Relaxed structures: Co8SiGe3

In Co8SiGe3 at 2.5 GPa, every Co atom was replaced by Fe or Pt. Each began in the structure of Co8SiGe3, and the atoms and the lattice relaxed at 2.5 GPa within its symmetry.

Co8SiGe3 (P-6m2), at 2.5 GPa, relaxed in PBEsol (VASP):
{"group": "P-6m2", "cell": {"a": 3.91, "c": 9.782}, "sites": [["Co", "1c", "1/3", "2/3", 0], ["Co", "1d", "1/3", "2/3", 0.5], ["Co", "2g", 0, 0, 0.1274], ["Co", "2g", 0, 0, 0.3791], ["Co", "2i", "2/3", "1/3", 0.2598], ["Ge", "1e", "2/3", "1/3", 0], ["Ge", "2h", "1/3", "2/3", 0.2484], ["Si", "1f", "2/3", "1/3", 0.5]]}

Fe8SiGe3 (P-6m2), at 2.5 GPa, spin-polarized, relaxed in PBEsol (VASP):
{"group": "P-6m2", "cell": {"a": 4.016, "c": 9.731}, "sites": [["Fe", "1c", "1/3", "2/3", 0], ["Fe", "1d", "1/3", "2/3", 0.5], ["Fe", "2g", 0, 0, 0.125], ["Fe", "2g", 0, 0, 0.378], ["Fe", "2i", "2/3", "1/3", 0.2611], ["Ge", "1e", "2/3", "1/3", 0], ["Ge", "2h", "1/3", "2/3", 0.2478], ["Si", "1f", "2/3", "1/3", 0.5]]}

Pt8SiGe3 (P-6m2), at 2.5 GPa, relaxed in PBEsol (VASP):
{"group": "P-6m2", "cell": {"a": 4.143, "c": 12.13}, "sites": [["Ge", "1e", "2/3", "1/3", 0], ["Ge", "2h", "1/3", "2/3", 0.2278], ["Pt", "1c", "1/3", "2/3", 0], ["Pt", "1d", "1/3", "2/3", 0.5], ["Pt", "2g", 0, 0, 0.1335], ["Pt", "2g", 0, 0, 0.3845], ["Pt", "2i", "2/3", "1/3", 0.2721], ["Si", "1f", "2/3", "1/3", 0.5]]}
